Relaxed structures: Ta3S2

In Ta3S2, every S atom was replaced by O, Se or Te. Each began in the structure of Ta3S2, and the atoms and the lattice relaxed within its symmetry.

Ta3O2 (Aem2), relaxed in PBE:
{"group": "Aem2", "cell": {"a": 6.898, "b": 15.639, "c": 5.373}, "sites": [["O", "8d", 0.1662, 0.0383, 0.3582], ["O", "8d", 0.4069, 0.1176, 0.8843], ["Ta", "4c", 0.0097, 0.25, 0.246], ["Ta", "4c", 0.3526, 0.25, 0.9703], ["Ta", "8d", 0.114, 0.0931, 0.9883], ["Ta", "8d", 0.2928, 0.1523, 0.5061]]}

Ta3Se2 (Aem2), held on the lattice of Ta3S2, relaxed in PBE:
{"group": "Aem2", "cell": {"a": 7.524, "b": 17.39, "c": 5.649}, "sites": [["Se", "8d", 0.1782, 0.0373, 0.1283], ["Se", "8d", 0.4229, 0.1101, 0.6348], ["Ta", "4c", 0.0042, 0.25, 0.2548], ["Ta", "4c", 0.3466, 0.25, 0.514], ["Ta", "8d", 0.1023, 0.1127, 0.506], ["Ta", "8d", 0.2763, 0.1702, 0.0015]]}
